Crystal record: FeMn2Sn2 (Pnma)

The starting structure is that of Mn3Sn2 (Pnma), with the Mn on one of its sites replaced by Fe.

Method
VASP relaxed the atoms and the lattice in PBE, with PBE PAW potentials (Mn_pv, Fe_pv, Sn_d), a 520 eV cutoff, Gaussian smearing of 0.1 eV and 4×5×3 k-points along the computed cell's own vectors. The spins are collinear and spin–orbit coupling is left out, so no moment has an orbital part. An atom's moment is the part within a sphere round it, so the atoms' moments needn't add up to the cell's. In a test, such moments on V to Ni lay typically 0.2 to 0.4 μB from measured ordered moments. In a test, a search of spin orders like the one below ended with antiparallel spins for three in four known antiferromagnets, and with parallel ones for seven in eight ferromagnets.

Computing times, on virtual CPUs of a shared Intel Xeon server
Method | k-points | Work | Runs | Total CPU time
PBE (VASP) | 4×5×3 | 1 cell of 20 atoms, relaxed | 6 | 10 h
A total includes any relaxation, mostly from another method's geometry, and further runs for band edges, spin states, other properties or references, whose cells and meshes can differ.

The PBE formation energy is against the pure elements, each relaxed by the same method, and has no fitted corrections. In a test on known compounds, such values lay typically 0.05 eV per atom from measured enthalpies, and over 0.18 in one case of ten.

Results
Property | Method and value
Net spin moment of the 20-atom cell | PBE gives 28.61 μB
Formation energy | PBE gives 0.052 eV/atom
Volume | PBE gives 16.55 Å³ per atom

In PBE the state given has parallel spins, and no gap or one of under 0.1 eV. Its spins started with sizes of 4 μB on Mn and 3 μB on Fe. The crystal was first relaxed from a start with parallel spins, and two other patterns of signs were then tried at that geometry. The first state is the one given. The nearest other had antiparallel spins that don't cancel, with a net moment of 22.02 μB for this cell, and lay 18 meV per atom of Fe or Mn above it. An order that wasn't tried may lie lower. The relaxation kept the symmetry of the atoms and their starting spins. Any distortions of under 0.02 Å were then averaged out.

As the formation energy is positive, the crystal is unstable against its elements in this method.

Structure
The crystal is orthorhombic, Pnma (No. 62), with a = 7.400 Å, b = 5.387 Å, c = 8.302 Å. These and the sites are of the conventional cell, and the computed one has 20 atoms.

Element | Site | Position | Spin moment in PBE (μB)
Mn | 8d | 0.2281, 0.0092, 0.3717 | 2.76
Fe | 4c | 0.4013, 1/4, 0.1243 | 1.84
Sn | 4c | 0.0990, 1/4, 0.6415 | −0.17
Sn | 4c | 0.0550, 1/4, 0.0911 | −0.13